Relaxed structures: Sc4GaN5

One point defect at a time was put into Sc4GaN5: Sc vacancy (site 2 of 2); Ga vacancy. The perfect cell has 40 atoms. Its lattice was held, and the atoms relaxed.

A neutral Sc vacancy (site 2 of 2) in Sc4GaN5 (R-3m), 40-atom cell, spin-polarized, relaxed in PBE (Quantum ESPRESSO):
{"group": "R3m", "cell": {"a": 6.341, "c": 38.351}, "sites": [["Ga", "3a", 0, 0, 0.0014], ["Ga", "9b", 0.1729, 0.3458, 0.3308], ["N", "3a", 0, 0, 0.0989], ["N", "3a", 0, 0, 0.3018], ["N", "3a", 0, 0, 0.5004], ["N", "3a", 0, 0, 0.6983], ["N", "3a", 0, 0, 0.9018], ["N", "9b", 0.0001, 0.5001, 0.699], ["N", "9b", 0.0003, 0.5001, 0.0988], ["N", "9b", 0.0021, 0.501, 0.4993], ["N", "9b", 0.017, 0.5085, 0.8994], ["N", "9b", 0.1728, 0.3457, 0.6378], ["Sc", "3a", 0, 0, 0.1999], ["Sc", "3a", 0, 0, 0.3967], ["Sc", "3a", 0, 0, 0.7999], ["Sc", "9b", 0.0003, 0.5002, 0.3976], ["Sc", "9b", 0.006, 0.503, 0.2024], ["Sc", "9b", 0.1671, 0.3343, 0.1327], ["Sc", "9b", 0.1679, 0.3358, 0.9351]]}

A neutral Ga vacancy in Sc4GaN5 (R-3m), 40-atom cell, spin-polarized, relaxed in PBE (Quantum ESPRESSO):
{"group": "R-3m", "cell": {"a": 6.341, "c": 38.351}, "sites": [["Ga", "9e", 0, 0.5, 0], ["N", "3b", 0, 0, 0.5], ["N", "6c", 0, 0, 0.0983], ["N", "6c", 0, 0, 0.3023], ["N", "9d", 0, 0.5, 0.5], ["N", "18h", 0.0007, 0.5003, 0.9009], ["N", "18h", 0.016, 0.508, 0.3006], ["Sc", "6c", 0, 0, 0.2018], ["Sc", "6c", 0, 0, 0.3991], ["Sc", "18h", 0.0013, 0.5007, 0.7991], ["Sc", "18h", 0.0069, 0.5034, 0.6047]]}
